Relaxed structures: In2Te3

Sheets with different numbers of (0001) layers were taken from layered In2Te3, stacked as in the bulk. Each sheet stands free in vacuum, and its atoms and in-plane lattice relaxed.

In2Te3 (R-3m), relaxed in PBE+D4 (CP2K):
{"group": "R-3m", "cell": {"a": 4.295, "c": 28.416}, "sites": [["In", "6c", 0, 0, 0.4009], ["Te", "3a", 0, 0, 0], ["Te", "6c", 0, 0, 0.212]]}

A sheet of In2Te3 (R-3m), 1 layer, unstable to distortion according to a learned potential, relaxed in PBE+D3(BJ) (GPAW):
5
Lattice="4.1944 0 0 -2.0972 3.6324 0 0 0 19.8606" pbc="T T F"
Te 0 2.422 6.406
In 2.097 1.211 7.947
Te 0 0 9.93
In 0 2.422 11.914
Te 2.097 1.211 13.455

A sheet of In2Te3 (R-3m), 1 layer, unstable to distortion according to a learned potential, relaxed in PBE+D4 (CP2K):
5
Lattice="4.2129 0 0 -2.1064 3.6484 0 0 0 19.8606" pbc="T T F"
Te 0 2.432 6.391
In 2.106 1.216 7.945
Te 0 0 9.93
In 0 2.432 11.916
Te 2.106 1.216 13.47

A sheet of In2Te3 (R-3m), 2 layers, relaxed in PBE+D4 (CP2K):
10
Lattice="4.2704 0 0 -2.1352 3.6983 0 0 0 29.2584" pbc="T T F"
Te 0 2.466 6.427
In 2.135 1.233 7.929
Te 0 0 9.934
In 0 2.466 11.814
Te 2.135 1.233 13.376
Te 0 0 15.882
In 0 2.466 17.444
Te 2.135 1.233 19.324
In 0 0 21.329
Te 0 2.466 22.832

A sheet of In2Te3 (R-3m), 3 layers, relaxed in PBE+D3(BJ) (GPAW):
15
Lattice="4.2564 0 0 -2.1282 3.6861 0 0 0 38.6561" pbc="T T F"
Te 0 2.457 6.471
In 2.128 1.229 7.954
Te 0 0 9.957
In 0 2.457 11.826
Te 2.128 1.229 13.382
Te 0 0 15.883
In 0 2.457 17.411
Te 2.128 1.229 19.328
In 0 0 21.245
Te 0 2.457 22.773
Te 2.128 1.229 25.274
In 0 0 26.831
Te 0 2.457 28.699
In 2.128 1.229 30.702
Te 0 0 32.185

A sheet of In2Te3 (R-3m), 3 layers, relaxed in PBE+D4 (CP2K):
15
Lattice="4.2778 0 0 -2.1389 3.7047 0 0 0 38.6561" pbc="T T F"
Te 0 2.47 6.383
In 2.139 1.235 7.88
Te 0 0 9.88
In 0 2.47 11.76
Te 2.139 1.235 13.32
Te 0 0 15.868
In 0 2.47 17.4
Te 2.139 1.235 19.328
In 0 0 21.256
Te 0 2.47 22.789
Te 2.139 1.235 25.336
In 0 0 26.896
Te 0 2.47 28.776
In 2.139 1.235 30.776
Te 0 0 32.273
